Relaxed structures: BaPt2P3

In BaPt2P3, a fraction x of the Pt atoms was replaced by Ni. Every composition used one cell of 24 atoms with 8 of these sites, and the atoms and the lattice relaxed.

BaPt2P3 (P21/c), relaxed in PBEsol (VASP):
{"group": "P2_1/c", "cell": {"a": 8.303, "b": 5.771, "c": 11.578, "beta": 106.48}, "sites": [["Ba", "4e", 0.2423, 0.5868, 0.8532], ["P", "4e", 0.0683, 0.6211, 0.0708], ["P", "4e", 0.2748, 0.1155, 0.0834], ["P", "4e", 0.4555, 0.6545, 0.6751], ["Pt", "2a", 0, 0, 0], ["Pt", "2b", 0.5, 0, 0], ["Pt", "4e", 0.3373, 0.0169, 0.6618]]}
